Relaxed structures: Y5PtS4

Films of Y5PtS4 with (100) faces were cut to different thicknesses. Each has the bulk's composition, and bare surfaces. Indices refer to the conventional cell of the ordered crystal (I4/mmm). The in-plane lattice was held at the bulk's, and all atoms relaxed.

The (100) surface of Y5PtS4 (I4/mmm), 3.9 Å film, relaxed in r2SCAN:
20
Lattice="3.9392 0 0 0 28.3529 0 0 0 14.9503" pbc="T T F"
Pt 1.97 0 6.405
S 1.97 5.644 6.374
S 1.97 11.154 6.397
S 1.97 17.199 6.397
S 1.97 22.708 6.374
Y 1.97 2.81 6.759
Y 1.97 14.176 6.76
Y 1.97 25.543 6.759
Y 1.97 8.438 6.873
Y 1.97 19.915 6.873
Y 0 5.739 8.077
Y 0 22.614 8.077
Y 0 0 8.19
Y 0 11.366 8.192
Y 0 16.987 8.192
Pt 0 14.176 8.545
S 0 3.023 8.553
S 0 8.532 8.576
S 0 19.821 8.576
S 0 25.33 8.553

The (100) surface of Y5PtS4 (I4/mmm), 3.9 Å film, relaxed in PBEsol:
20
Lattice="3.9009 0 0 0 27.7378 0 0 0 14.9503" pbc="T T F"
Pt 1.95 0 6.353
S 1.95 5.539 6.379
S 1.95 10.98 6.382
S 1.95 16.758 6.382
S 1.95 22.199 6.379
Y 1.95 2.779 6.806
Y 1.95 13.869 6.778
Y 1.95 24.959 6.806
Y 1.95 8.272 6.857
Y 1.95 19.466 6.857
Y 0 5.597 8.094
Y 0 11.09 8.144
Y 0 16.648 8.144
Y 0 22.141 8.094
Y 0 0 8.172
S 0 2.889 8.568
S 0 8.33 8.572
Pt 0 13.869 8.597
S 0 19.408 8.572
S 0 24.849 8.568

The (100) surface of Y5PtS4 (I4/mmm), 5.9 Å film, relaxed in r2SCAN:
30
Lattice="3.9392 0 0 0 28.3529 0 0 0 16.9007" pbc="T T F"
Pt 1.97 0 6.4
S 1.97 5.599 6.473
S 1.97 11.065 6.47
S 1.97 17.288 6.47
S 1.97 22.754 6.473
Y 1.97 2.828 6.631
Y 1.97 25.525 6.631
Y 1.97 8.367 6.695
Y 1.97 14.176 6.654
Y 1.97 19.986 6.695
Y 0 0 8.45
S 0 2.885 8.45
Y 0 5.631 8.45
S 0 8.414 8.45
Y 0 11.284 8.45
Pt 0 14.176 8.45
Y 0 17.069 8.45
S 0 19.938 8.45
Y 0 22.722 8.45
S 0 25.468 8.45
Y 1.97 8.367 10.205
Y 1.97 14.176 10.247
Y 1.97 19.986 10.205
Y 1.97 2.828 10.269
Y 1.97 25.525 10.269
S 1.97 5.599 10.428
S 1.97 11.065 10.431
S 1.97 17.288 10.431
S 1.97 22.754 10.428
Pt 1.97 0 10.501

The (100) surface of Y5PtS4 (I4/mmm), 5.9 Å film, relaxed in PBEsol:
30
Lattice="3.9009 0 0 0 27.7378 0 0 0 16.9007" pbc="T T F"
Pt 1.95 0 6.414
S 1.95 5.524 6.482
S 1.95 10.959 6.469
S 1.95 16.779 6.469
S 1.95 22.214 6.482
Y 1.95 13.869 6.625
Y 1.95 2.801 6.66
Y 1.95 8.26 6.717
Y 1.95 19.478 6.717
Y 1.95 24.937 6.66
Y 0 0 8.45
S 0 2.846 8.45
Y 0 5.568 8.45
S 0 8.296 8.45
Y 0 11.042 8.45
Pt 0 13.869 8.45
Y 0 16.695 8.45
S 0 19.442 8.45
Y 0 22.17 8.45
S 0 24.892 8.45
Y 1.95 2.801 10.241
Y 1.95 8.26 10.184
Y 1.95 19.478 10.184
Y 1.95 24.937 10.241
Y 1.95 13.869 10.275
S 1.95 5.524 10.418
S 1.95 10.959 10.432
S 1.95 16.779 10.432
S 1.95 22.214 10.418
Pt 1.95 0 10.486

The (100) surface of Y5PtS4 (I4/mmm), 7.8 Å film, relaxed in r2SCAN:
40
Lattice="3.9392 0 0 0 28.3529 0 0 0 18.851" pbc="T T F"
S 1.97 11.128 6.348
S 1.97 17.225 6.348
Pt 1.97 0 6.362
S 1.97 5.623 6.478
S 1.97 22.73 6.478
Y 1.97 14.176 6.619
Y 1.97 2.812 6.717
Y 1.97 8.408 6.695
Y 1.97 19.945 6.695
Y 1.97 25.54 6.717
Y 0 11.288 8.279
Y 0 17.065 8.279
Y 0 0 8.382
Y 0 5.717 8.432
Pt 0 14.176 8.396
Y 0 22.636 8.432
S 0 2.965 8.536
S 0 8.505 8.468
S 0 19.848 8.468
S 0 25.388 8.536
S 1.97 11.212 10.315
S 1.97 17.141 10.315
S 1.97 5.672 10.383
Y 1.97 8.46 10.419
Y 1.97 19.893 10.419
S 1.97 22.681 10.383
Pt 1.97 0 10.455
Y 1.97 14.176 10.469
Y 1.97 2.888 10.572
Y 1.97 25.465 10.572
Y 0 11.364 12.134
Y 0 16.989 12.134
Y 0 0 12.232
Y 0 5.769 12.156
Y 0 22.584 12.156
S 0 8.553 12.373
S 0 19.8 12.373
S 0 3.049 12.503
Pt 0 14.176 12.489
S 0 25.304 12.503

The (100) surface of Y5PtS4 (I4/mmm), 7.8 Å film, relaxed in PBEsol:
40
Lattice="3.9009 0 0 0 27.7378 0 0 0 18.851" pbc="T T F"
Pt 1.95 0 6.248
S 1.95 10.99 6.445
S 1.95 16.748 6.445
S 1.95 5.543 6.477
S 1.95 22.194 6.477
Y 1.95 2.795 6.702
Y 1.95 13.869 6.711
Y 1.95 24.943 6.702
Y 1.95 8.278 6.762
Y 1.95 19.46 6.762
Y 0 0 8.256
Y 0 5.585 8.426
Y 0 11.029 8.391
Y 0 16.708 8.391
Y 0 22.153 8.426
S 0 2.865 8.482
S 0 8.321 8.501
Pt 0 13.869 8.523
S 0 19.417 8.501
S 0 24.873 8.482
Pt 1.95 0 10.328
S 1.95 5.548 10.35
Y 1.95 8.284 10.425
S 1.95 11.004 10.369
S 1.95 16.734 10.369
Y 1.95 19.454 10.425
S 1.95 22.19 10.35
Y 1.95 2.839 10.46
Y 1.95 24.898 10.46
Y 1.95 13.869 10.595
Y 0 0 12.14
Y 0 5.591 12.089
Y 0 11.074 12.149
Y 0 16.664 12.149
Y 0 22.147 12.089
S 0 2.879 12.406
S 0 8.326 12.374
S 0 19.412 12.374
S 0 24.859 12.406
Pt 0 13.869 12.603
